Relaxed structures: Ta3Ru3Pd2

Biaxial strain was applied to Ta3Ru3Pd2 in the (100) plane. Positive strain is tensile. Indices refer to the conventional cell of the ordered crystal (Pmmm). On the tetragonal axes of the simpler crystal in which Ru and Ta aren't told apart, (100) is of the type {100}. The atoms and the rest of the lattice relaxed, so that the only stress is the imposed one.

Ta3Ru3Pd2 (Pmmm), relaxed in r2SCAN (VASP):
{"group": "Pmmm", "cell": {"a": 3.869, "b": 3.952, "c": 8.044}, "sites": [["Pd", "2s", 0.5, 0, 0.255], ["Ru", "1c", 0, 0, 0.5], ["Ru", "1f", 0.5, 0.5, 0], ["Ru", "1h", 0.5, 0.5, 0.5], ["Ta", "1a", 0, 0, 0], ["Ta", "2r", 0, 0.5, 0.275]]}

Ta3Ru3Pd2 (Pmmm), relaxed in PBEsol (VASP):
{"group": "Pmmm", "cell": {"a": 3.849, "b": 3.924, "c": 7.985}, "sites": [["Pd", "2s", 0.5, 0, 0.2554], ["Ru", "1c", 0, 0, 0.5], ["Ru", "1f", 0.5, 0.5, 0], ["Ru", "1h", 0.5, 0.5, 0.5], ["Ta", "1a", 0, 0, 0], ["Ta", "2r", 0, 0.5, 0.2736]]}

Ta3Ru3Pd2 (Pmmm), -0.75% biaxial strain in the (100) plane, relaxed in r2SCAN (VASP):
{"group": "Pmmm", "cell": {"a": 3.897, "b": 3.922, "c": 7.984}, "sites": [["Pd", "2s", 0.5, 0, 0.2555], ["Ru", "1c", 0, 0, 0.5], ["Ru", "1f", 0.5, 0.5, 0], ["Ru", "1h", 0.5, 0.5, 0.5], ["Ta", "1a", 0, 0, 0], ["Ta", "2r", 0, 0.5, 0.2742]]}

Ta3Ru3Pd2 (Pmmm), -0.75% biaxial strain in the (100) plane, relaxed in PBEsol (VASP):
{"group": "Pmmm", "cell": {"a": 3.877, "b": 3.895, "c": 7.925}, "sites": [["Pd", "2s", 0.5, 0, 0.2557], ["Ru", "1c", 0, 0, 0.5], ["Ru", "1f", 0.5, 0.5, 0], ["Ru", "1h", 0.5, 0.5, 0.5], ["Ta", "1a", 0, 0, 0], ["Ta", "2r", 0, 0.5, 0.2728]]}

Ta3Ru3Pd2 (Pmmm), -1.5% biaxial strain in the (100) plane, relaxed in r2SCAN (VASP):
{"group": "Pmmm", "cell": {"a": 3.893, "b": 3.926, "c": 7.924}, "sites": [["Pd", "2r", 0, 0.5, 0.2558], ["Ru", "1c", 0, 0, 0.5], ["Ru", "1f", 0.5, 0.5, 0], ["Ru", "1h", 0.5, 0.5, 0.5], ["Ta", "1a", 0, 0, 0], ["Ta", "2s", 0.5, 0, 0.2734]]}

Ta3Ru3Pd2 (Pmmm), -1.5% biaxial strain in the (100) plane, relaxed in PBEsol (VASP):
{"group": "Pmmm", "cell": {"a": 3.865, "b": 3.906, "c": 7.865}, "sites": [["Pd", "2r", 0, 0.5, 0.256], ["Ru", "1c", 0, 0, 0.5], ["Ru", "1f", 0.5, 0.5, 0], ["Ru", "1h", 0.5, 0.5, 0.5], ["Ta", "1a", 0, 0, 0], ["Ta", "2s", 0.5, 0, 0.2721]]}

Ta3Ru3Pd2 (Pmmm), -2.25% biaxial strain in the (100) plane, relaxed in r2SCAN (VASP):
{"group": "Pmmm", "cell": {"a": 3.863, "b": 3.954, "c": 7.864}, "sites": [["Pd", "2r", 0, 0.5, 0.2561], ["Ru", "1c", 0, 0, 0.5], ["Ru", "1f", 0.5, 0.5, 0], ["Ru", "1h", 0.5, 0.5, 0.5], ["Ta", "1a", 0, 0, 0], ["Ta", "2s", 0.5, 0, 0.2726]]}

Ta3Ru3Pd2 (Pmmm), -2.25% biaxial strain in the (100) plane, relaxed in PBEsol (VASP):
{"group": "Pmmm", "cell": {"a": 3.836, "b": 3.934, "c": 7.805}, "sites": [["Pd", "2r", 0, 0.5, 0.2562], ["Ru", "1c", 0, 0, 0.5], ["Ru", "1f", 0.5, 0.5, 0], ["Ru", "1h", 0.5, 0.5, 0.5], ["Ta", "1a", 0, 0, 0], ["Ta", "2s", 0.5, 0, 0.2714]]}

Ta3Ru3Pd2 (Pmmm), -2.25% biaxial strain in the (100) plane, other dimensions held, relaxed in r2SCAN (VASP):
{"group": "Pmmm", "cell": {"a": 3.863, "b": 3.869, "c": 7.864}, "sites": [["Pd", "2r", 0, 0.5, 0.2557], ["Ru", "1c", 0, 0, 0.5], ["Ru", "1f", 0.5, 0.5, 0], ["Ru", "1h", 0.5, 0.5, 0.5], ["Ta", "1a", 0, 0, 0], ["Ta", "2s", 0.5, 0, 0.2719]]}

Ta3Ru3Pd2 (Pmmm), -2.25% biaxial strain in the (100) plane, other dimensions held, relaxed in PBEsol (VASP):
{"group": "Pmmm", "cell": {"a": 3.836, "b": 3.849, "c": 7.805}, "sites": [["Pd", "2r", 0, 0.5, 0.2558], ["Ru", "1c", 0, 0, 0.5], ["Ru", "1f", 0.5, 0.5, 0], ["Ru", "1h", 0.5, 0.5, 0.5], ["Ta", "1a", 0, 0, 0], ["Ta", "2s", 0.5, 0, 0.2707]]}
